Relaxed structures: PdPtGe2

Films of PdPtGe2 with (100) faces were cut to different thicknesses. Each has the bulk's composition, and bare surfaces. Indices refer to the conventional cell of the ordered crystal (Pmn21). The in-plane lattice was held at the bulk's, and all atoms relaxed.

The (100) surface of PdPtGe2 (Pmn21), 3.6 Å film, relaxed in PBEsol (GPAW):
8
Lattice="5.7306 0 0 0 6.1388 0 0 0 14.8202" pbc="T T F"
Ge 1.431 3.07 6.023
Ge 4.3 6.138 6.023
Pd 0 1.535 7.41
Pt 2.865 1.534 7.408
Pt 0 4.604 7.413
Pd 2.865 4.604 7.41
Ge 1.434 0.001 8.798
Ge 4.296 3.068 8.798

The (100) surface of PdPtGe2 (Pmn21), 5.5 Å film, relaxed in PBEsol (GPAW):
12
Lattice="5.7306 0 0 0 6.1388 0 0 0 16.6404" pbc="T T F"
Ge 3.929 0.403 6.528
Ge 1.045 2.667 6.562
Pd 2.923 4.27 6.666
Pt 0.062 4.94 6.704
Pd 5.678 1.21 8.32
Pt 2.816 1.856 8.32
Ge 4.624 3.528 8.32
Ge 1.787 5.679 8.32
Pt 0.062 4.94 9.937
Pd 2.923 4.27 9.974
Ge 3.929 0.403 10.113
Ge 1.045 2.667 10.079

The (100) surface of PdPtGe2 (Pmn21), 7.3 Å film, relaxed in PBEsol (GPAW):
16
Lattice="5.7306 0 0 0 6.1388 0 0 0 18.4607" pbc="T T F"
Ge 3.888 0.41 6.454
Ge 0.998 2.654 6.485
Pd 2.907 4.281 6.705
Pt 0.034 4.936 6.714
Pt 2.81 1.862 8.208
Pd 5.669 1.205 8.294
Ge 4.64 3.565 8.376
Ge 1.741 5.642 8.365
Ge 3.956 0.495 10.085
Ge 1.125 2.573 10.096
Pd 2.927 4.275 10.167
Pt 0.056 4.932 10.252
Pt 2.832 1.867 11.747
Pd 5.689 1.212 11.756
Ge 4.708 3.479 12.006
Ge 1.867 5.723 11.975
